Relaxed structures: ZrSnS2Se2

In ZrSnS2Se2, every Zr atom was replaced by Ti or Hf. Each began in the structure of ZrSnS2Se2, and the atoms and the lattice relaxed within its symmetry.

ZrSnS2Se2 (Imm2), relaxed in PBEsol:
{"group": "Imm2", "cell": {"a": 7.376, "b": 7.483, "c": 10.71}, "sites": [["S", "4c", 0.2372, 0.5, 0.6234], ["S", "4d", 0, 0.2359, 0.3801], ["Se", "4c", 0.2358, 0.5, 0.1195], ["Se", "4d", 0, 0.2471, 0.8861], ["Sn", "4d", 0, 0.244, 0.6322], ["Zr", "4c", 0.2408, 0, 0.3585]]}

TiSnS2Se2 (Imm2), relaxed in PBEsol:
{"group": "Imm2", "cell": {"a": 6.906, "b": 7.544, "c": 10.539}, "sites": [["S", "4c", 0.2465, 0.5, 0.8664], ["S", "4d", 0, 0.2742, 0.6222], ["Se", "4c", 0.2192, 0, 0.8898], ["Se", "4d", 0, 0.2427, 0.1135], ["Sn", "4d", 0, 0.2526, 0.3675], ["Ti", "4c", 0.2386, 0.5, 0.6407]]}

HfSnS2Se2 (Imm2), relaxed in PBEsol:
{"group": "Imm2", "cell": {"a": 7.324, "b": 7.493, "c": 10.669}, "sites": [["Hf", "4c", 0.2411, 0, 0.6389], ["S", "4c", 0.2393, 0.5, 0.3741], ["S", "4d", 0, 0.235, 0.6224], ["Se", "4c", 0.2346, 0.5, 0.8811], ["Se", "4d", 0, 0.248, 0.1148], ["Sn", "4d", 0, 0.2451, 0.3687]]}

TiSnS2Se2 (Imm2), held on the lattice of ZrSnS2Se2, relaxed in r2SCAN:
{"group": "Imm2", "cell": {"a": 7.523, "b": 7.535, "c": 10.839}, "sites": [["S", "4c", 0.231, 0.5, 0.6349], ["S", "4d", 0, 0.2183, 0.3671], ["Se", "4c", 0.2484, 0.5, 0.1049], ["Se", "4d", 0, 0.2644, 0.8862], ["Sn", "4d", 0, 0.2464, 0.6478], ["Ti", "4c", 0.2236, 0, 0.359]]}

TiSnS2Se2 (Imm2), held on the lattice of ZrSnS2Se2, relaxed in PBEsol:
{"group": "Imm2", "cell": {"a": 7.375, "b": 7.484, "c": 10.71}, "sites": [["S", "4c", 0.2371, 0.5, 0.6345], ["S", "4d", 0, 0.2202, 0.3731], ["Se", "4c", 0.2376, 0.5, 0.1044], ["Se", "4d", 0, 0.2641, 0.888], ["Sn", "4d", 0, 0.2443, 0.6429], ["Ti", "4c", 0.2269, 0, 0.3572]]}
